Computed properties of In10AlGaP12 (Cm)

In10AlGaP12 was modelled from In5AlAs6 (Pm; itself made from InAs by substitution) by replacing As by P, then replacing 50% of the Al by Ga in an ordered pattern.

How was it computed?
VASP relaxed the cell in HSE06, with PBE PAW potentials (Al, P, Ga_d, In_d), a 450 eV cutoff, Gaussian smearing of 0.02 eV, 25% exact exchange screened at 0.2 1/Å, and energies, forces and stresses corrected to twice the k-points along each axis by r2SCAN's change. A copy was also relaxed with r2SCAN (VASP).

Computing times, on virtual CPUs of a shared Intel Xeon server
Method | k-points | One run
HSE06 (VASP) | 2×2×2 | 16 min on 16 CPUs
r2SCAN (VASP) | 3×3×3 | 4.3 min on 12 CPUs
mBJ (VASP) | 3×3×3 | 6.9 min on 6 CPUs
MVS (VASP) | 3×3×3 | 8.2 min on 6 CPUs
DSH (VASP) | 2×2×2 | 14 min on 16 CPUs
One run is the wall time to compute the 24-atom cell from scratch, at fixed geometry with those k-points, plus any analysis of its bands, orbitals and charges, which differs between methods. One run of DSH (VASP) leaves out the run for its permittivity. Semilocal runs correct the energies, forces and stresses of HSE06 (VASP) for a coarse k-mesh, and a single run's time leaves them out.

The formation energy's elemental references include orthorhombic P. The HSE06 k-mesh is coarse, which can put its gap about 0.05 eV off.

What does the calculation predict?
Property | HSE06 | r2SCAN
Band gap (eV) | 1.60 | 1.21
Formation energy (eV/atom) | −0.362 | −0.399
Volume per atom (Å³) | 24.73 | 24.77

In HSE06 the gap is direct in this ordered cell; the valence edge is mainly P p; the conduction edge is mainly P s and In s. Local-orbital LDA in the program GPAW disagrees on the band gap, giving 0.59 eV. All-electron PBEsol in the program FLEUR disagrees on the band gap, giving 0.68 eV. The tight-binding model GFN1-xTB has no result, as it failed a test of convergence.

What is known of its stability?
At 0 K, the machine-learned potential PET-OMat-S finds no imaginary vibration at the zone centre.

Where are the atoms?
data_In10AlGaP12
_symmetry_space_group_name_H-M 'Cm'
_symmetry_Int_Tables_number 8
_cell_length_a 14.281
_cell_length_b 8.234
_cell_length_c 12.358
_cell_angle_alpha 90
_cell_angle_beta 125.23
_cell_angle_gamma 90
loop_
_atom_site_label
_atom_site_fract_x
_atom_site_fract_y
_atom_site_fract_z
Ga1 0.1244 0 0.9164
Al1 0.6246 0 0.9166
P1 0.0058 0 0.9969
P2 0.5061 0 0.9966
P3 0.0073 0 0.6804
P4 0.5078 0 0.6811
P5 0.9973 0 0.3293
P6 0.4973 0 0.3294
P7 0.2375 0.2504 0.9898
P8 0.249 0.25 0.6658
P9 0.2536 0.25 0.3383
In1 0.1229 0 0.5824
In2 0.6229 0 0.5824
In3 0.6266 0 0.25
In4 0.1268 0 0.2501
In5 0.375 0.2498 0.917
In6 0.38 0.2498 0.5904
In7 0.37 0.25 0.243